Relaxed structures: Pd

Superlattices of Pd and Pt were built with (001) interfaces. Each has n planes of Pd and then n of Pt, and n was varied. Each stands free: its atoms and lattice relaxed, so the two kinds of layer share one in-plane lattice. The two pure crystals are given unstrained, in the same structure.

Pd (Fm-3m), relaxed in revPBE (Quantum ESPRESSO):
{"group": "Fm-3m", "cell": {"a": 3.97}, "sites": [["Pd", "4a", 0, 0, 0]]}

Pd (Fm-3m), relaxed in MS2 (VASP):
{"group": "Fm-3m", "cell": {"a": 3.879}, "sites": [["Pd", "4a", 0, 0, 0]]}

PdPt (P4/mmm), 1 + 1 superlattice, relaxed in PBEsol (VASP):
{"group": "P4/mmm", "cell": {"a": 2.754, "c": 3.882}, "sites": [["Pd", "1d", 0.5, 0.5, 0.5], ["Pt", "1a", 0, 0, 0]]}

PdPt (P4/mmm), 1 + 1 superlattice, relaxed in revPBE (Quantum ESPRESSO):
{"group": "P4/mmm", "cell": {"a": 2.805, "c": 3.969}, "sites": [["Pd", "1d", 0.5, 0.5, 0.5], ["Pt", "1a", 0, 0, 0]]}

PdPt (P4/mmm), 1 + 1 superlattice, relaxed in MS2 (VASP):
{"group": "P4/mmm", "cell": {"a": 2.759, "c": 3.855}, "sites": [["Pd", "1d", 0.5, 0.5, 0.5], ["Pt", "1a", 0, 0, 0]]}

PdPt (P4/mmm), 1 + 1 superlattice, relaxed in LDA (SIESTA):
{"group": "P4/mmm", "cell": {"a": 2.739, "c": 3.843}, "sites": [["Pd", "1d", 0.5, 0.5, 0.5], ["Pt", "1a", 0, 0, 0]]}

PdPt (P4/nmm), 2 + 2 superlattice, relaxed in PBEsol (VASP):
{"group": "P4/nmm", "origin": 2, "cell": {"a": 2.759, "c": 7.748}, "sites": [["Pd", "2c", 0.25, 0.25, 0.8759], ["Pt", "2c", 0.25, 0.25, 0.3737]]}

PdPt (P4/nmm), 2 + 2 superlattice, relaxed in revPBE (Quantum ESPRESSO):
{"group": "P4/nmm", "origin": 2, "cell": {"a": 2.812, "c": 7.916}, "sites": [["Pd", "2c", 0.25, 0.25, 0.8745], ["Pt", "2c", 0.25, 0.25, 0.3751]]}

PdPt (P4/mmm), 3 + 3 superlattice, relaxed in PBEsol (VASP):
{"group": "P4/mmm", "cell": {"a": 2.759, "c": 11.632}, "sites": [["Pd", "1a", 0, 0, 0], ["Pd", "2h", 0.5, 0.5, 0.1653], ["Pt", "1d", 0.5, 0.5, 0.5], ["Pt", "2g", 0, 0, 0.3317]]}

PdPt (P4/mmm), 3 + 3 superlattice, relaxed in revPBE (Quantum ESPRESSO):
{"group": "P4/mmm", "cell": {"a": 2.812, "c": 11.889}, "sites": [["Pd", "1a", 0, 0, 0], ["Pd", "2h", 0.5, 0.5, 0.1672], ["Pt", "1d", 0.5, 0.5, 0.5], ["Pt", "2g", 0, 0, 0.3336]]}

Pt (Fm-3m), relaxed in revPBE (Quantum ESPRESSO):
{"group": "Fm-3m", "cell": {"a": 3.979}, "sites": [["Pt", "4a", 0, 0, 0]]}
